Relaxed structures: Ge3SeTe2

In Ge3SeTe2, every Ge atom was replaced by Cd, Sn or Pb. Each began in the structure of Ge3SeTe2, and the atoms and the lattice relaxed within its symmetry.

Ge3SeTe2 (P3m1), relaxed in r2SCAN (VASP):
{"group": "P3m1", "cell": {"a": 4.103, "c": 10.865}, "sites": [["Ge", "1a", 0, 0, 0.6597], ["Ge", "1b", "1/3", "2/3", 0.0026], ["Ge", "1c", "2/3", "1/3", 0.313], ["Se", "1a", 0, 0, 0.1163], ["Te", "1b", "1/3", "2/3", 0.4502], ["Te", "1c", "2/3", "1/3", 0.7964]]}

Ge3SeTe2 (P3m1), relaxed in LDA (GPAW):
{"group": "P3m1", "cell": {"a": 4.049, "c": 10.098}, "sites": [["Ge", "1a", 0, 0, 0.6509], ["Ge", "1b", "1/3", "2/3", 0.9976], ["Ge", "1c", "2/3", "1/3", 0.3029], ["Se", "1a", 0, 0, 0.1268], ["Te", "1b", "1/3", "2/3", 0.4562], ["Te", "1c", "2/3", "1/3", 0.8039]]}

Ge3SeTe2 (P3m1), relaxed in vdW-DF3-opt2 (Quantum ESPRESSO):
{"group": "P3m1", "cell": {"a": 4.123, "c": 10.507}, "sites": [["Ge", "1a", 0, 0, 0.6544], ["Ge", "1b", "1/3", "2/3", 0.0002], ["Ge", "1c", "2/3", "1/3", 0.3072], ["Se", "1a", 0, 0, 0.1226], ["Te", "1b", "1/3", "2/3", 0.4535], ["Te", "1c", "2/3", "1/3", 0.8002]]}

Ge3SeTe2 (P3m1), relaxed in rSCAN (VASP):
{"group": "P3m1", "cell": {"a": 4.107, "c": 10.919}, "sites": [["Ge", "1a", 0, 0, 0.66], ["Ge", "1b", "1/3", "2/3", 0.0032], ["Ge", "1c", "2/3", "1/3", 0.3132], ["Se", "1a", 0, 0, 0.1161], ["Te", "1b", "1/3", "2/3", 0.4497], ["Te", "1c", "2/3", "1/3", 0.796]]}

Ge3SeTe2 (P3m1), relaxed in BLYP (SIESTA) (doubtful: it relaxed to a cell whose proportions differ from the given one's by over 8%):
{"group": "P3m1", "cell": {"a": 4.24, "c": 12.315}, "sites": [["Ge", "1a", 0, 0, 0.6666], ["Ge", "1b", "1/3", "2/3", 0.0078], ["Ge", "1c", "2/3", "1/3", 0.3211], ["Se", "1a", 0, 0, 0.1099], ["Te", "1b", "1/3", "2/3", 0.444], ["Te", "1c", "2/3", "1/3", 0.7888]]}

Cd3SeTe2 (P-3m1), unstable to distortion according to a learned potential, relaxed in r2SCAN (VASP):
{"group": "P-3m1", "cell": {"a": 4.201, "c": 10.395}, "sites": [["Cd", "1b", 0, 0, 0.5], ["Cd", "2d", "1/3", "2/3", 0.8477], ["Se", "1a", 0, 0, 0], ["Te", "2d", "1/3", "2/3", 0.3268]]}

Cd3SeTe2 (P-3m1), unstable to distortion according to a learned potential, relaxed in BLYP (SIESTA):
{"group": "P-3m1", "cell": {"a": 4.335, "c": 10.748}, "sites": [["Cd", "1b", 0, 0, 0.5], ["Cd", "2d", "1/3", "2/3", 0.8478], ["Se", "1a", 0, 0, 0], ["Te", "2d", "1/3", "2/3", 0.3271]]}

Sn3SeTe2 (P-3m1), relaxed in r2SCAN (VASP):
{"group": "P-3m1", "cell": {"a": 4.424, "c": 10.806}, "sites": [["Se", "1a", 0, 0, 0], ["Sn", "1b", 0, 0, 0.5], ["Sn", "2d", "1/3", "2/3", 0.848], ["Te", "2d", "1/3", "2/3", 0.3261]]}

Sn3SeTe2 (P-3m1), relaxed in BLYP (SIESTA):
{"group": "P-3m1", "cell": {"a": 4.6, "c": 11.258}, "sites": [["Se", "1a", 0, 0, 0], ["Sn", "1b", 0, 0, 0.5], ["Sn", "2d", "1/3", "2/3", 0.8462], ["Te", "2d", "1/3", "2/3", 0.3271]]}

Pb3SeTe2 (P-3m1), relaxed in r2SCAN (VASP):
{"group": "P-3m1", "cell": {"a": 4.536, "c": 11.101}, "sites": [["Pb", "1b", 0, 0, 0.5], ["Pb", "2d", "1/3", "2/3", 0.8475], ["Se", "1a", 0, 0, 0], ["Te", "2d", "1/3", "2/3", 0.3265]]}

Pb3SeTe2 (P-3m1), relaxed in LDA (GPAW):
{"group": "P-3m1", "cell": {"a": 4.424, "c": 10.818}, "sites": [["Pb", "1b", 0, 0, 0.5], ["Pb", "2d", "1/3", "2/3", 0.848], ["Se", "1a", 0, 0, 0], ["Te", "2d", "1/3", "2/3", 0.3264]]}

Pb3SeTe2 (P-3m1), relaxed in vdW-DF3-opt2 (Quantum ESPRESSO):
{"group": "P-3m1", "cell": {"a": 4.517, "c": 11.057}, "sites": [["Pb", "1b", 0, 0, 0.5], ["Pb", "2d", "1/3", "2/3", 0.8477], ["Se", "1a", 0, 0, 0], ["Te", "2d", "1/3", "2/3", 0.3265]]}

Pb3SeTe2 (P-3m1), relaxed in rSCAN (VASP):
{"group": "P-3m1", "cell": {"a": 4.53, "c": 11.087}, "sites": [["Pb", "1b", 0, 0, 0.5], ["Pb", "2d", "1/3", "2/3", 0.848], ["Se", "1a", 0, 0, 0], ["Te", "2d", "1/3", "2/3", 0.3263]]}

Pb3SeTe2 (P-3m1), relaxed in BLYP (SIESTA):
{"group": "P-3m1", "cell": {"a": 4.687, "c": 11.491}, "sites": [["Pb", "1b", 0, 0, 0.5], ["Pb", "2d", "1/3", "2/3", 0.8463], ["Se", "1a", 0, 0, 0], ["Te", "2d", "1/3", "2/3", 0.3272]]}

Sn3SeTe2 (P-3m1), held on the lattice of Ge3SeTe2, relaxed in r2SCAN (VASP):
{"group": "P-3m1", "cell": {"a": 4.102, "c": 10.911}, "sites": [["Se", "1a", 0, 0, 0], ["Sn", "1b", 0, 0, 0.5], ["Sn", "2d", "1/3", "2/3", 0.8471], ["Te", "2d", "1/3", "2/3", 0.3259]]}

Sn3SeTe2 (P-3m1), held on the lattice of Ge3SeTe2, relaxed in BLYP (SIESTA):
{"group": "P-3m1", "cell": {"a": 4.249, "c": 12.201}, "sites": [["Se", "1a", 0, 0, 0], ["Sn", "1b", 0, 0, 0.5], ["Sn", "2d", "1/3", "2/3", 0.8451], ["Te", "2d", "1/3", "2/3", 0.3274]]}
